Computed properties of LiAlTe2 (R3m)

LiAlTe2 was built from LiAlSe2 (R3m; itself made from ZnSe by substitution) by replacing Se by Te.

Method
Quantum ESPRESSO relaxed the cell in PBEsol, with GBRV 1.5 ultrasoft PBEsol pseudopotentials, cutoffs of 40 Ry for the orbitals and 320 Ry for the density, and Gaussian smearing of 0.02 eV. That geometry also served for G0W0@PBE (VASP). A copy was also relaxed with the machine-learned potential PET-OMat-S.

Computing times, on virtual CPUs of a shared server
Method | k-points | One run
PBEsol (Quantum ESPRESSO) | 8×8×8 | 1.7 min on 1 CPU
LAK (VASP) | 8×8×8 | not given
r2SCANh (VASP) | 5×5×5 | not given
G0W0@PBE (VASP) | 4×4×4 | not given
PET-OMat-S | n/a | under 1 s on 1 CPU
One run is the wall time to compute the 4-atom cell from scratch, at fixed geometry with those k-points, plus any analysis of its bands, orbitals and charges, which differs between methods.

The G0W0@PBE gap is rough, as its k-mesh is coarse. Spin-orbit coupling is left out of the properties listed below, though the crystal holds Te.

Properties
Property | Method and value
Band gap (eV) | PBEsol gives 0.35, G0W0@PBE gives 1.59
Formation energy (eV/atom) | PBEsol gives −0.557, PET-OMat-S gives −0.629
Volume per atom (Å³) | PBEsol gives 29.06, PET-OMat-S gives 30.60
Bulk modulus (GPa) | PET-OMat-S gives 26
Harmonic-mean electron mass (m_e) | PBEsol gives 0.137
Harmonic-mean hole mass (m_e) | PBEsol gives 0.46

In PBEsol the gap is direct; the valence edge is mainly Te p; the conduction edge is mainly Al s and Te s.

Experiment
A sample of this composition has been made, with a cell that fits I-42d (quoted by Benkhedim et al., 2022).

Stability
At 0 K, PBEsol finds no imaginary vibration at the zone centre.

Structure
{"space_group": "R3m (No. 160, hexagonal axes)", "abc_angstrom": [4.327, 4.327, 21.502], "angles": [90, 90, 120], "sites": [["Li", "3a", 0, 0, 0.0093], ["Al", "3a", 0, 0, 0.4899], ["Te", "3a", 0, 0, 0.3739], ["Te", "3a", 0, 0, 0.8769]]}